Relaxed structures: ZrTeSe4

In ZrTeSe4, every Zr atom was replaced by Ti or Sn. Each began in the structure of ZrTeSe4, and the atoms and the lattice relaxed within its symmetry.

ZrTeSe4 (C2/m), relaxed in optB88-vdW (CP2K):
{"group": "C2/m", "cell": {"a": 14.035, "b": 3.9, "c": 6.921, "beta": 119.05}, "sites": [["Se", "4i", 0.1279, 0.5, 0.2837], ["Se", "4i", 0.1339, 0, 0.8159], ["Te", "2d", 0, 0.5, 0.5], ["Zr", "2a", 0, 0, 0]]}

TiTeSe4 (C2/m), relaxed in rVV10 (our DFT code):
{"group": "C2/m", "cell": {"a": 13.669, "b": 3.799, "c": 6.81, "beta": 118.88}, "sites": [["Se", "4i", 0.1261, 0.5, 0.2733], ["Se", "4i", 0.1341, 0, 0.8266], ["Te", "2d", 0, 0.5, 0.5], ["Ti", "2a", 0, 0, 0]]}

TiTeSe4 (C2/m), relaxed in HSE06+D3(BJ) (our DFT code):
{"group": "C2/m", "cell": {"a": 13.194, "b": 3.671, "c": 6.568, "beta": 118.79}, "sites": [["Se", "4i", 0.1281, 0.5, 0.2772], ["Se", "4i", 0.1354, 0, 0.8247], ["Te", "2d", 0, 0.5, 0.5], ["Ti", "2a", 0, 0, 0]]}

TiTeSe4 (C2/m), relaxed in optB88-vdW (CP2K):
{"group": "C2/m", "cell": {"a": 13.753, "b": 3.785, "c": 6.803, "beta": 118.52}, "sites": [["Se", "4i", 0.1248, 0.5, 0.27], ["Se", "4i", 0.1327, 0, 0.827], ["Te", "2d", 0, 0.5, 0.5], ["Ti", "2a", 0, 0, 0]]}

SnTeSe4 (C2/m), relaxed in rVV10 (our DFT code):
{"group": "C2/m", "cell": {"a": 13.868, "b": 3.997, "c": 6.892, "beta": 119.71}, "sites": [["Se", "4i", 0.1362, 0.5, 0.2941], ["Se", "4i", 0.1396, 0, 0.8134], ["Sn", "2a", 0, 0, 0], ["Te", "2d", 0, 0.5, 0.5]]}

SnTeSe4 (C2/m), relaxed in HSE06+D3(BJ) (our DFT code):
{"group": "C2/m", "cell": {"a": 13.588, "b": 3.835, "c": 6.606, "beta": 118.92}, "sites": [["Se", "4i", 0.1337, 0.5, 0.9753], ["Se", "4i", 0.1374, 0, 0.4628], ["Sn", "2a", 0, 0, 0], ["Te", "2d", 0, 0.5, 0.5]]}

SnTeSe4 (C2/m), relaxed in optB88-vdW (CP2K):
{"group": "C2/m", "cell": {"a": 13.972, "b": 3.994, "c": 6.904, "beta": 119.49}, "sites": [["Se", "4i", 0.1344, 0.5, 0.2915], ["Se", "4i", 0.1379, 0, 0.813], ["Sn", "2a", 0, 0, 0], ["Te", "2d", 0, 0.5, 0.5]]}

TiTeSe4 (C2/m), held on the lattice of ZrTeSe4, relaxed in r2SCAN+D3(BJ) (our DFT code):
{"group": "C2/m", "cell": {"a": 13.967, "b": 3.854, "c": 6.816, "beta": 118.8}, "sites": [["Se", "4i", 0.1185, 0.5, 0.2685], ["Se", "4i", 0.125, 0, 0.8166], ["Te", "2d", 0, 0.5, 0.5], ["Ti", "2a", 0, 0, 0]]}

TiTeSe4 (C2/m), held on the lattice of ZrTeSe4, relaxed in rVV10 (our DFT code):
{"group": "C2/m", "cell": {"a": 13.934, "b": 3.917, "c": 6.94, "beta": 119.47}, "sites": [["Se", "4i", 0.1221, 0.5, 0.2698], ["Se", "4i", 0.1295, 0, 0.8242], ["Te", "2d", 0, 0.5, 0.5], ["Ti", "2a", 0, 0, 0]]}

TiTeSe4 (C2/m), held on the lattice of ZrTeSe4, relaxed in HSE06+D3(BJ) (our DFT code):
{"group": "C2/m", "cell": {"a": 13.475, "b": 3.792, "c": 6.713, "beta": 119.39}, "sites": [["Se", "4i", 0.1235, 0.5, 0.2734], ["Se", "4i", 0.1301, 0, 0.8211], ["Te", "2d", 0, 0.5, 0.5], ["Ti", "2a", 0, 0, 0]]}

TiTeSe4 (C2/m), held on the lattice of ZrTeSe4, relaxed in optB88-vdW (CP2K):
{"group": "C2/m", "cell": {"a": 14.024, "b": 3.902, "c": 6.92, "beta": 119.08}, "sites": [["Se", "4i", 0.1209, 0.5, 0.2666], ["Se", "4i", 0.1281, 0, 0.8246], ["Te", "2d", 0, 0.5, 0.5], ["Ti", "2a", 0, 0, 0]]}
